Relaxed structures: HfTi7Al2N6

The amount of C in HfTi7Al2N6 was varied, by putting it in place of one N atom (site 2 of 6) in cells of 64 and 16 atoms. In each cell the atoms and the lattice relaxed.

HfTi7Al2N6 (P3m1), relaxed in PBEsol (our DFT code):
{"group": "P3m1", "cell": {"a": 2.99, "c": 23.456}, "sites": [["Al", "1b", "1/3", "2/3", 0.2435], ["Al", "1c", "2/3", "1/3", 0.7509], ["Hf", "1a", 0, 0, 0.3446], ["N", "1a", 0, 0, 0.5044], ["N", "1a", 0, 0, 0.9973], ["N", "1b", "1/3", "2/3", 0.6085], ["N", "1b", "1/3", "2/3", 0.8935], ["N", "1c", "2/3", "1/3", 0.1013], ["N", "1c", "2/3", "1/3", 0.402], ["Ti", "1a", 0, 0, 0.1489], ["Ti", "1a", 0, 0, 0.6558], ["Ti", "1a", 0, 0, 0.8458], ["Ti", "1b", "1/3", "2/3", 0.0502], ["Ti", "1b", "1/3", "2/3", 0.4515], ["Ti", "1c", "2/3", "1/3", 0.5573], ["Ti", "1c", "2/3", "1/3", 0.9445]]}

HfTi7Al2N6 (P3m1), relaxed in vdW-DF3-opt1 (Quantum ESPRESSO):
{"group": "P3m1", "cell": {"a": 3.0, "c": 23.499}, "sites": [["Al", "1b", "1/3", "2/3", 0.2431], ["Al", "1c", "2/3", "1/3", 0.7509], ["Hf", "1a", 0, 0, 0.3443], ["N", "1a", 0, 0, 0.5047], ["N", "1a", 0, 0, 0.9971], ["N", "1b", "1/3", "2/3", 0.6089], ["N", "1b", "1/3", "2/3", 0.8932], ["N", "1c", "2/3", "1/3", 0.1013], ["N", "1c", "2/3", "1/3", 0.4022], ["Ti", "1a", 0, 0, 0.149], ["Ti", "1a", 0, 0, 0.6564], ["Ti", "1a", 0, 0, 0.8453], ["Ti", "1b", "1/3", "2/3", 0.0501], ["Ti", "1b", "1/3", "2/3", 0.4517], ["Ti", "1c", "2/3", "1/3", 0.5577], ["Ti", "1c", "2/3", "1/3", 0.9443]]}

HfTi7Al2N6 (P3m1), relaxed in r2SCAN+rVV10 (VASP):
{"group": "P3m1", "cell": {"a": 3.005, "c": 23.574}, "sites": [["Al", "1b", "1/3", "2/3", 0.2438], ["Al", "1c", "2/3", "1/3", 0.7508], ["Hf", "1a", 0, 0, 0.3441], ["N", "1a", 0, 0, 0.5042], ["N", "1a", 0, 0, 0.9974], ["N", "1b", "1/3", "2/3", 0.6082], ["N", "1b", "1/3", "2/3", 0.8936], ["N", "1c", "2/3", "1/3", 0.1015], ["N", "1c", "2/3", "1/3", 0.4015], ["Ti", "1a", 0, 0, 0.15], ["Ti", "1a", 0, 0, 0.6566], ["Ti", "1a", 0, 0, 0.8449], ["Ti", "1b", "1/3", "2/3", 0.0506], ["Ti", "1b", "1/3", "2/3", 0.4511], ["Ti", "1c", "2/3", "1/3", 0.5574], ["Ti", "1c", "2/3", "1/3", 0.9444]]}

HfTi7Al2N6 (P3m1), relaxed in r2SCAN0 (our DFT code):
{"group": "P3m1", "cell": {"a": 2.987, "c": 23.439}, "sites": [["Al", "1b", "1/3", "2/3", 0.243], ["Al", "1c", "2/3", "1/3", 0.7509], ["Hf", "1a", 0, 0, 0.3439], ["N", "1a", 0, 0, 0.5048], ["N", "1a", 0, 0, 0.997], ["N", "1b", "1/3", "2/3", 0.6083], ["N", "1b", "1/3", "2/3", 0.8937], ["N", "1c", "2/3", "1/3", 0.1006], ["N", "1c", "2/3", "1/3", 0.4032], ["Ti", "1a", 0, 0, 0.1494], ["Ti", "1a", 0, 0, 0.6568], ["Ti", "1a", 0, 0, 0.8447], ["Ti", "1b", "1/3", "2/3", 0.0507], ["Ti", "1b", "1/3", "2/3", 0.4511], ["Ti", "1c", "2/3", "1/3", 0.5584], ["Ti", "1c", "2/3", "1/3", 0.9436]]}

HfTi7Al2N6 (P3m1), relaxed in HSE06 (our DFT code):
{"group": "P3m1", "cell": {"a": 2.994, "c": 23.468}, "sites": [["Al", "1b", "1/3", "2/3", 0.243], ["Al", "1c", "2/3", "1/3", 0.7509], ["Hf", "1a", 0, 0, 0.3442], ["N", "1a", 0, 0, 0.5047], ["N", "1a", 0, 0, 0.9971], ["N", "1b", "1/3", "2/3", 0.6085], ["N", "1b", "1/3", "2/3", 0.8936], ["N", "1c", "2/3", "1/3", 0.1008], ["N", "1c", "2/3", "1/3", 0.4029], ["Ti", "1a", 0, 0, 0.149], ["Ti", "1a", 0, 0, 0.6565], ["Ti", "1a", 0, 0, 0.8452], ["Ti", "1b", "1/3", "2/3", 0.0504], ["Ti", "1b", "1/3", "2/3", 0.4513], ["Ti", "1c", "2/3", "1/3", 0.5581], ["Ti", "1c", "2/3", "1/3", 0.9439]]}

C substituting for N (site 2 of 6) in HfTi7Al2N6 (P3m1), 4.17% C, spin-polarized, relaxed in r2SCAN (our DFT code):
{"group": "P3m1", "cell": {"a": 6.017, "c": 23.621}, "sites": [["Al", "1a", 0, 0, 0.2433], ["Al", "1c", "2/3", "1/3", 0.7515], ["Al", "3d", 0, 0.5, 0.2433], ["Al", "3d", 0.1671, 0.3342, 0.7513], ["C", "1a", 0, 0, 0.6092], ["Hf", "1b", "1/3", "2/3", 0.3436], ["Hf", "3d", 0.3333, 0.1666, 0.3436], ["N", "1a", 0, 0, 0.8938], ["N", "1b", "1/3", "2/3", 0.5036], ["N", "1b", "1/3", "2/3", 0.9975], ["N", "1c", "2/3", "1/3", 0.1012], ["N", "1c", "2/3", "1/3", 0.4017], ["N", "3d", 0.1667, 0.3333, 0.1012], ["N", "3d", 0.1667, 0.3333, 0.4018], ["N", "3d", 0.3333, 0.1667, 0.9975], ["N", "3d", 0.3341, 0.1671, 0.5038], ["N", "3d", 0.5, 0, 0.8938], ["N", "3d", 0.5001, 0.0002, 0.6084], ["Ti", "1a", 0, 0, 0.0506], ["Ti", "1a", 0, 0, 0.4508], ["Ti", "1b", "1/3", "2/3", 0.1494], ["Ti", "1b", "1/3", "2/3", 0.6563], ["Ti", "1b", "1/3", "2/3", 0.8457], ["Ti", "1c", "2/3", "1/3", 0.5576], ["Ti", "1c", "2/3", "1/3", 0.9444], ["Ti", "3d", 0, 0.5, 0.451], ["Ti", "3d", 0.1653, 0.3307, 0.5574], ["Ti", "3d", 0.1666, 0.3332, 0.9444], ["Ti", "3d", 0.3333, 0.1666, 0.8454], ["Ti", "3d", 0.3333, 0.1667, 0.1494], ["Ti", "3d", 0.3362, 0.1681, 0.6569], ["Ti", "3d", 0.5, 0, 0.0506]]}

C substituting for N (site 2 of 6) in HfTi7Al2N6 (P3m1), 4.17% C, spin-polarized, relaxed in PBEsol (our DFT code):
{"group": "P3m1", "cell": {"a": 5.986, "c": 23.457}, "sites": [["Al", "1a", 0, 0, 0.2431], ["Al", "1c", "2/3", "1/3", 0.7516], ["Al", "3d", 0, 0.5, 0.2431], ["Al", "3d", 0.167, 0.3339, 0.7514], ["C", "1a", 0, 0, 0.6093], ["Hf", "1b", "1/3", "2/3", 0.344], ["Hf", "3d", 0.3333, 0.1666, 0.344], ["N", "1a", 0, 0, 0.8936], ["N", "1b", "1/3", "2/3", 0.5037], ["N", "1b", "1/3", "2/3", 0.9974], ["N", "1c", "2/3", "1/3", 0.1014], ["N", "1c", "2/3", "1/3", 0.4015], ["N", "3d", 0.1667, 0.3333, 0.4016], ["N", "3d", 0.1667, 0.3333, 0.1014], ["N", "3d", 0.3333, 0.1667, 0.9975], ["N", "3d", 0.3341, 0.167, 0.5039], ["N", "3d", 0.5, 0, 0.8936], ["N", "3d", 0.5001, 0.0002, 0.6087], ["Ti", "1a", 0, 0, 0.0504], ["Ti", "1a", 0, 0, 0.451], ["Ti", "1b", "1/3", "2/3", 0.1488], ["Ti", "1b", "1/3", "2/3", 0.656], ["Ti", "1b", "1/3", "2/3", 0.8462], ["Ti", "1c", "2/3", "1/3", 0.5576], ["Ti", "1c", "2/3", "1/3", 0.9445], ["Ti", "3d", 0.1657, 0.3314, 0.5574], ["Ti", "3d", 0.1666, 0.3332, 0.9446], ["Ti", "3d", 0.3333, 0.1667, 0.846], ["Ti", "3d", 0.3333, 0.1667, 0.1488], ["Ti", "3d", 0.3364, 0.1682, 0.6567], ["Ti", "3d", 0.5, 0, 0.0504], ["Ti", "3d", 0.5, 0, 0.4511]]}

C substituting for N (site 2 of 6) in HfTi7Al2N6 (P3m1), 16.7% C, relaxed in r2SCAN (our DFT code):
16
Lattice="3.0187 0 0 -1.5094 2.6143 0 0 0 23.6575" pbc="T T T"
Ti 0 1.743 1.202
N 1.509 0.871 2.397
Ti 0 0 3.533
Al 0 1.743 5.756
Hf 0 0 8.112
N 1.509 0.871 9.484
Ti 0 1.743 10.662
N 0 0 11.87
Ti 1.509 0.871 13.162
C 0 1.743 14.397
Ti 0 0 15.538
Al 1.509 0.871 17.795
Ti 0 0 20.038
N 0 1.743 21.167
Ti 1.509 0.871 22.364
N 0 0 23.612

C substituting for N (site 2 of 6) in HfTi7Al2N6 (P3m1), 16.7% C, relaxed in PBEsol (our DFT code):
16
Lattice="3.0023 0 0 -1.5011 2.6 0 0 0 23.4998" pbc="T T T"
Ti 0 1.733 1.19
N 1.501 0.867 2.384
Ti 0 0 3.498
Al 0 1.733 5.715
Hf 0 0 8.069
N 1.501 0.867 9.418
Ti 0 1.733 10.596
N 0 0 11.797
Ti 1.501 0.867 13.068
C 0 1.733 14.303
Ti 0 0 15.43
Al 1.501 0.867 17.675
Ti 0 0 19.914
N 0 1.733 21.021
Ti 1.501 0.867 22.217
N 0 0 23.453

C substituting for N (site 2 of 6) in HfTi7Al2N6 (P3m1), 16.7% C, relaxed in vdW-DF3-opt1 (Quantum ESPRESSO):
16
Lattice="3.0119 0 0 -1.5059 2.6084 0 0 0 23.5406" pbc="T T T"
Ti 0 1.739 1.19
N 1.506 0.869 2.386
Ti 0 0 3.507
Al 0 1.739 5.716
Hf 0 0 8.077
N 1.506 0.869 9.439
Ti 0 1.739 10.621
N 0 0 11.825
Ti 1.506 0.869 13.099
C 0 1.739 14.337
Ti 0 0 15.469
Al 1.506 0.869 17.706
Ti 0 0 19.936
N 0 1.739 21.05
Ti 1.506 0.869 22.248
N 0 0 23.489

C substituting for N (site 2 of 6) in HfTi7Al2N6 (P3m1), 16.7% C, relaxed in r2SCAN+rVV10 (VASP):
16
Lattice="3.0169 0 0 -1.5085 2.6127 0 0 0 23.626" pbc="T T T"
Ti 0 1.742 1.205
N 1.508 0.871 2.401
Ti 0 0 3.543
Al 0 1.742 5.754
Hf 0 0 8.102
N 1.508 0.871 9.458
Ti 0 1.742 10.642
N 0 0 11.852
Ti 1.508 0.871 13.142
C 0 1.742 14.377
Ti 0 0 15.524
Al 1.508 0.871 17.769
Ti 0 0 20.001
N 0 1.742 21.136
Ti 1.508 0.871 22.334
N 0 0 23.582

C substituting for N (site 2 of 6) in HfTi7Al2N6 (P3m1), 16.7% C, relaxed in HSE06 (our DFT code):
16
Lattice="3.0043 0 0 -1.5022 2.6018 0 0 0 23.5525" pbc="T T T"
Ti 0 1.735 1.194
N 1.502 0.867 2.381
Ti 0 0 3.511
Al 0 1.735 5.719
Hf 0 0 8.076
N 1.502 0.867 9.463
Ti 0 1.735 10.618
N 0 0 11.821
Ti 1.502 0.867 13.121
C 0 1.735 14.334
Ti 0 0 15.473
Al 1.502 0.867 17.71
Ti 0 0 19.95
N 0 1.735 21.068
Ti 1.502 0.867 22.256
N 0 0 23.501
